Relaxed structures: Ga2AlP3

One point defect at a time was put into Ga2AlP3: Ga vacancy (site 2 of 3); Al-on-Ga antisite (site 2 of 3). The perfect cell has 48 atoms. Its lattice was held, and the atoms relaxed.

Ga2AlP3 (P-4m2), relaxed in r2SCAN:
{"group": "P-4m2", "cell": {"a": 3.863, "c": 16.372}, "sites": [["Al", "2f", 0.5, 0.5, 0.1669], ["Ga", "1a", 0, 0, 0], ["Ga", "1c", 0.5, 0.5, 0.5], ["Ga", "2e", 0, 0, 0.3339], ["P", "2g", 0, 0.5, 0.2504], ["P", "2g", 0, 0.5, 0.583], ["P", "2g", 0, 0.5, 0.9165]]}

Ga2AlP3 (P-4m2), relaxed in PBEsol:
{"group": "P-4m2", "cell": {"a": 3.855, "c": 16.337}, "sites": [["Al", "2e", 0, 0, 0.167], ["Ga", "1b", 0.5, 0.5, 0], ["Ga", "1d", 0, 0, 0.5], ["Ga", "2f", 0.5, 0.5, 0.334], ["P", "2g", 0, 0.5, 0.0834], ["P", "2g", 0, 0.5, 0.417], ["P", "2g", 0, 0.5, 0.7494]]}

Ga2AlP3 (P-4m2), relaxed in r2SCAN+D3(BJ)-ATM:
{"group": "P-4m2", "cell": {"a": 3.85, "c": 16.317}, "sites": [["Al", "2f", 0.5, 0.5, 0.167], ["Ga", "1a", 0, 0, 0], ["Ga", "1c", 0.5, 0.5, 0.5], ["Ga", "2e", 0, 0, 0.3339], ["P", "2g", 0, 0.5, 0.2504], ["P", "2g", 0, 0.5, 0.583], ["P", "2g", 0, 0.5, 0.9165]]}

A neutral Ga vacancy (site 2 of 3) in Ga2AlP3 (P-4m2), 48-atom cell, spin-polarized, relaxed in r2SCAN:
{"group": "I-4m2", "cell": {"a": 7.727, "c": 32.745}, "sites": [["Al", "16j", 0.2464, 0.2516, 0.9173], ["Ga", "2b", 0, 0, 0.5], ["Ga", "4e", 0, 0, 0.1666], ["Ga", "4e", 0, 0, 0.3329], ["Ga", "4f", 0, 0.5, 0.0028], ["Ga", "4f", 0, 0.5, 0.166], ["Ga", "4f", 0, 0.5, 0.6672], ["Ga", "8h", 0.2494, 0.2506, 0.25], ["P", "8i", 0, 0.2471, 0.4574], ["P", "8i", 0, 0.2485, 0.1245], ["P", "8i", 0, 0.2492, 0.7914], ["P", "8i", 0, 0.2504, 0.6257], ["P", "8i", 0, 0.2512, 0.2917], ["P", "8i", 0, 0.2587, 0.9596]]}

A neutral Ga vacancy (site 2 of 3) in Ga2AlP3 (P-4m2), 48-atom cell, spin-polarized, relaxed in PBEsol:
{"group": "I-4m2", "cell": {"a": 7.711, "c": 32.673}, "sites": [["Al", "16j", 0.2434, 0.2484, 0.9187], ["Ga", "2b", 0, 0, 0.5], ["Ga", "4e", 0, 0, 0.1664], ["Ga", "4e", 0, 0, 0.3345], ["Ga", "4f", 0, 0.5, 0.0009], ["Ga", "4f", 0, 0.5, 0.1658], ["Ga", "4f", 0, 0.5, 0.6665], ["Ga", "8h", 0.2497, 0.2503, 0.25], ["P", "8i", 0, 0.2407, 0.963], ["P", "8i", 0, 0.2487, 0.1243], ["P", "8i", 0, 0.2489, 0.458], ["P", "8i", 0, 0.2497, 0.7917], ["P", "8i", 0, 0.25, 0.2921], ["P", "8i", 0, 0.2528, 0.624]]}

A neutral Ga vacancy (site 2 of 3) in Ga2AlP3 (P-4m2), 48-atom cell, spin-polarized, relaxed in r2SCAN+D3(BJ)-ATM:
{"group": "I-4m2", "cell": {"a": 7.7, "c": 32.633}, "sites": [["Al", "16j", 0.2456, 0.2505, 0.9177], ["Ga", "2b", 0, 0, 0.5], ["Ga", "4e", 0, 0, 0.1666], ["Ga", "4e", 0, 0, 0.3334], ["Ga", "4f", 0, 0.5, 0.0023], ["Ga", "4f", 0, 0.5, 0.166], ["Ga", "4f", 0, 0.5, 0.667], ["Ga", "8h", 0.2495, 0.2505, 0.25], ["P", "8i", 0, 0.2476, 0.4576], ["P", "8i", 0, 0.2486, 0.1245], ["P", "8i", 0, 0.2494, 0.7915], ["P", "8i", 0, 0.2508, 0.2918], ["P", "8i", 0, 0.2512, 0.6251], ["P", "8i", 0, 0.2532, 0.9606]]}

A neutral Al-on-Ga antisite (site 2 of 3) in Ga2AlP3 (P-4m2), 48-atom cell, relaxed in r2SCAN:
{"group": "I-4m2", "cell": {"a": 7.727, "c": 32.745}, "sites": [["Al", "2a", 0, 0, 0], ["Al", "16j", 0.2498, 0.25, 0.5835], ["Ga", "2b", 0, 0, 0.5], ["Ga", "4e", 0, 0, 0.1669], ["Ga", "4e", 0, 0, 0.333], ["Ga", "4f", 0, 0.5, 0], ["Ga", "4f", 0, 0.5, 0.1669], ["Ga", "4f", 0, 0.5, 0.667], ["Ga", "8h", 0.25, 0.25, 0.25], ["P", "8i", 0, 0.2498, 0.6253], ["P", "8i", 0, 0.2499, 0.4582], ["P", "8i", 0, 0.25, 0.7915], ["P", "8i", 0, 0.25, 0.1252], ["P", "8i", 0, 0.2501, 0.2915], ["P", "8i", 0, 0.2501, 0.9582]]}

A neutral Al-on-Ga antisite (site 2 of 3) in Ga2AlP3 (P-4m2), 48-atom cell, relaxed in PBEsol:
{"group": "I-4m2", "cell": {"a": 7.711, "c": 32.673}, "sites": [["Al", "2a", 0, 0, 0], ["Al", "16j", 0.2497, 0.25, 0.5836], ["Ga", "2b", 0, 0, 0.5], ["Ga", "4e", 0, 0, 0.167], ["Ga", "4e", 0, 0, 0.3329], ["Ga", "4f", 0, 0.5, 0.0001], ["Ga", "4f", 0, 0.5, 0.167], ["Ga", "4f", 0, 0.5, 0.667], ["Ga", "8h", 0.25, 0.25, 0.25], ["P", "8i", 0, 0.2497, 0.6254], ["P", "8i", 0, 0.2499, 0.4583], ["P", "8i", 0, 0.25, 0.7915], ["P", "8i", 0, 0.25, 0.1253], ["P", "8i", 0, 0.2501, 0.2915], ["P", "8i", 0, 0.2504, 0.9582]]}

A neutral Al-on-Ga antisite (site 2 of 3) in Ga2AlP3 (P-4m2), 48-atom cell, relaxed in r2SCAN+D3(BJ)-ATM:
{"group": "I-4m2", "cell": {"a": 7.7, "c": 32.633}, "sites": [["Al", "2a", 0, 0, 0], ["Al", "16j", 0.2497, 0.25, 0.5835], ["Ga", "2b", 0, 0, 0.5], ["Ga", "4e", 0, 0, 0.167], ["Ga", "4e", 0, 0, 0.333], ["Ga", "4f", 0, 0.5, 0], ["Ga", "4f", 0, 0.5, 0.167], ["Ga", "4f", 0, 0.5, 0.667], ["Ga", "8h", 0.25, 0.25, 0.25], ["P", "8i", 0, 0.2498, 0.6253], ["P", "8i", 0, 0.2499, 0.4582], ["P", "8i", 0, 0.25, 0.7915], ["P", "8i", 0, 0.25, 0.1252], ["P", "8i", 0, 0.2501, 0.2915], ["P", "8i", 0, 0.2501, 0.9582]]}
